La2Cu2SnPbS6 (Pm)

This crystal was modelled from YCuSnS3 (P21/m) by replacing Y by La, then replacing 50% of the Sn by Pb in an ordered pattern.

How was it computed?
Structure relaxed by PBEsol in our DFT code. Also run on that structure: G0W0@HSE06 (VASP).

Computing times, on virtual CPUs of a shared AMD EPYC server
Method | k-points | One run
PBEsol (our DFT code) | 7×3×4 | 78 s on 1 CPU
r2SCAN (our DFT code) | 7×3×4 | 65 s on 1 CPU
TASK (GPAW) | 7×3×4 | not given
r2SCANh (VASP) | 4×2×3 | not given
HSE06 (our DFT code) | 4×2×3 | 77 s on 2 CPUs
G0W0@HSE06 (VASP) | 3×1×3 | not given
evGW@r2SCAN (VASP) | 3×1×3 | not given
One run is the wall time to compute the 12-atom cell from scratch, at fixed geometry with those k-points, plus any analysis of its bands, orbitals and charges, which differs between methods. Semilocal runs correct the energies, forces and stresses of HSE06 (our DFT code) for a coarse k-mesh, and a single run's time leaves them out.

A machine-learned potential finds that this structure, once disturbed, distorts and gains at least 35 meV per atom. The G0W0@HSE06 gap is rough, as its basis and k-mesh aren't fully converged. Spin-orbit coupling is left out of the properties listed below, though the crystal holds Pb. The formation energy's elemental references include the S8 molecule. A review of the runs doubts the band gap from r2SCAN (our DFT code) and HSE06 (our DFT code), as this method may have relaxed the cell to another structure than the given one.

Where are the atoms?
The crystal is monoclinic, Pm (No. 6), with a = 4.001 Å, b = 10.763 Å, c = 6.640 Å, β = 107.5°. Its sites are S 1b (0.064, 1/2, 0.149), 1a (0.915, 0, 0.850), 2c (0.345, 0.3325, 0.715), 2c (0.635, 0.1669, 0.286); Cu 1b (0.461, 1/2, 0.941), 1a (0.532, 0, 0.057); La 2c (0.988, 0.2502, 0.000); Pb 1b (0.744, 1/2, 0.512); Sn 1a (0.349, 0, 0.489).

What does the calculation predict?
Method | Band gap (eV) | Formation energy (eV/atom) | Volume per atom (Å³) | Bulk modulus (GPa)
PBEsol | 1.34 | −1.134 | 22.72 | 45
G0W0@HSE06 | 2.17 | n/a | n/a | n/a

In PBEsol the gap is indirect; the valence edge is mainly S p and Cu d. evGW@r2SCAN tends to overestimate gaps. The self-consistent evGW@r2SCAN in the program VASP gives a band gap of 2.29 eV. The hybrid HSE06 in our DFT code disagrees on the volume per atom, giving 24.40 Å³.

What is known of its stability?
At 0 K, PBEsol finds a vibration that is very soft or unstable, though r2SCAN in our DFT code finds no imaginary vibration at the zone centre.